Relaxed structures: Ba2Mg3Zn

One point defect at a time was put into Ba2Mg3Zn: Ba vacancy; O interstitial; H interstitial. The perfect cell has 24 atoms. Its lattice was held, and the atoms relaxed.

A neutral Ba vacancy in Ba2Mg3Zn (R-3m), 24-atom cell, relaxed in r2SCAN:
{"group": "R3m", "cell": {"a": 12.824, "c": 16.019}, "sites": [["Ba", "3a", 0, 0, 0.6236], ["Ba", "9b", 0.0093, 0.5046, 0.3731], ["Ba", "9b", 0.1965, 0.393, 0.962], ["Mg", "9b", 0.0818, 0.1635, 0.1316], ["Mg", "9b", 0.1646, 0.0823, 0.8455], ["Mg", "18c", 0.0008, 0.2519, 0.5013], ["Zn", "3a", 0, 0, 0.9881], ["Zn", "9b", 0.1777, 0.3553, 0.357]]}

A neutral Ba vacancy in Ba2Mg3Zn (R-3m), 24-atom cell, relaxed in PBEsol:
{"group": "R3m", "cell": {"a": 12.678, "c": 15.596}, "sites": [["Ba", "3a", 0, 0, 0.6232], ["Ba", "9b", 0.006, 0.503, 0.3739], ["Ba", "9b", 0.1917, 0.3834, 0.9631], ["Mg", "9b", 0.0827, 0.1653, 0.1398], ["Mg", "9b", 0.1648, 0.0824, 0.8432], ["Mg", "18c", 0.0011, 0.2524, 0.5029], ["Zn", "3a", 0, 0, 0.9916], ["Zn", "9b", 0.1778, 0.3557, 0.3451]]}

A neutral O interstitial in Ba2Mg3Zn (R-3m), 24-atom cell, relaxed in r2SCAN:
25
Lattice="-6.4121 -3.7021 5.3398 -6.4121 3.7021 -5.3398 0 -7.4041 -5.3398" pbc="T T T"
Zn -6.412 -3.74 -10.015
Mg -8.071 -2.763 -7.88
Mg -4.753 -2.763 -7.88
Ba -6.412 0.256 -6.121
Ba -9.7 -5.65 -5.982
Ba -3.124 -5.65 -5.982
Zn -3.285 -1.83 -5.423
Ba -6.412 -3.757 -4.735
Mg -8.041 -1 -2.723
Mg -4.783 -1 -2.723
Mg -8.008 -6.499 -2.642
Mg -4.816 -6.499 -2.642
Mg -9.497 -3.798 -2.616
Mg -3.328 -3.798 -2.616
Mg -6.412 1.709 -2.563
Ba -6.412 -3.739 -0.577
Zn -3.128 -5.532 -0.083
Zn -6.412 -0.042 -0.092
Ba -6.412 -7.44 0.658
Ba -9.599 -1.847 0.675
Ba -3.226 -1.847 0.675
O -6.412 -5.699 2.389
Mg -8.067 -4.691 2.51
Mg -4.757 -4.691 2.51
Mg -6.412 -1.714 2.47

A neutral O interstitial in Ba2Mg3Zn (R-3m), 24-atom cell, relaxed in PBEsol:
25
Lattice="-6.3388 -3.6597 5.1987 -6.3388 3.6597 -5.1987 0 -7.3194 -5.1987" pbc="T T T"
Zn -6.339 -3.637 -10.118
Mg -7.952 -2.754 -7.767
Mg -4.726 -2.754 -7.767
Ba -6.339 0.143 -5.919
Ba -9.53 -5.559 -5.832
Ba -3.147 -5.559 -5.832
Zn -9.44 -1.832 -5.253
Zn -3.238 -1.832 -5.253
Ba -6.339 -3.681 -4.621
Mg -6.339 -9.127 -2.626
Mg -7.904 -6.428 -2.616
Mg -4.773 -6.428 -2.616
Mg -9.396 -3.735 -2.572
Mg -3.282 -3.735 -2.572
Mg -7.932 -0.966 -2.61
Mg -4.746 -0.966 -2.61
Mg -11.075 -0.941 -2.597
Mg -1.602 -0.941 -2.597
Mg -6.339 1.773 -2.589
Ba -6.339 -3.683 -0.541
Zn -6.339 -0.029 -0.062
Ba -6.339 -7.314 0.613
Ba -9.433 -1.853 0.675
Ba -3.244 -1.853 0.675
O -6.339 -5.711 2.426

A neutral H interstitial in Ba2Mg3Zn (R-3m), 24-atom cell, relaxed in r2SCAN:
25
Lattice="-6.4121 -3.7021 5.3398 -6.4121 3.7021 -5.3398 0 -7.4041 -5.3398" pbc="T T T"
Zn -6.412 -3.702 -10.349
Mg -8.036 -2.79 -7.963
Mg -4.789 -2.79 -7.963
Ba -9.679 -5.631 -5.97
Ba -3.145 -5.631 -5.97
Ba -6.412 0.089 -6.012
Zn -3.232 -1.866 -5.383
Ba -6.412 -3.737 -4.723
Mg -8.004 -6.515 -2.673
Mg -4.82 -6.515 -2.673
Mg -9.579 -3.756 -2.661
Mg -3.245 -3.756 -2.661
Mg -8.039 -0.974 -2.707
Mg -4.786 -0.974 -2.707
Mg -6.412 1.785 -2.624
Ba -6.412 -3.68 -0.685
Zn -3.18 -5.568 -0.044
Zn -6.412 -0.005 -0.018
Ba -9.587 -1.903 0.645
Ba -3.237 -1.903 0.645
Ba -6.412 -7.361 0.654
H -6.412 -5.716 2.596
Mg -8.04 -4.645 2.623
Mg -4.784 -4.645 2.623
Mg -6.412 -1.835 2.594

A neutral H interstitial in Ba2Mg3Zn (R-3m), 24-atom cell, relaxed in PBEsol:
25
Lattice="-6.3388 -3.6597 5.1987 -6.3388 3.6597 -5.1987 0 -7.3194 -5.1987" pbc="T T T"
Zn -6.339 -3.627 -10.258
Mg -7.933 -2.764 -7.783
Mg -4.745 -2.764 -7.783
Ba -6.339 0.051 -5.852
Ba -9.539 -5.549 -5.815
Ba -3.139 -5.549 -5.815
Zn -9.479 -1.852 -5.211
Zn -3.198 -1.852 -5.211
Ba -6.339 -3.693 -4.597
Mg -7.912 -6.441 -2.614
Mg -4.766 -6.441 -2.614
Mg -9.475 -3.702 -2.598
Mg -3.202 -3.702 -2.598
Mg -7.929 -0.954 -2.614
Mg -4.748 -0.954 -2.614
Mg -11.065 -0.922 -2.594
Mg -1.612 -0.922 -2.594
Mg -6.339 1.796 -2.589
Ba -6.339 -3.653 -0.653
Zn -6.339 -0.017 -0.016
Ba -6.339 -7.272 0.625
Ba -9.465 -1.884 0.637
Ba -3.213 -1.884 0.637
H -6.339 -5.684 2.552
Mg -6.339 -1.851 2.59
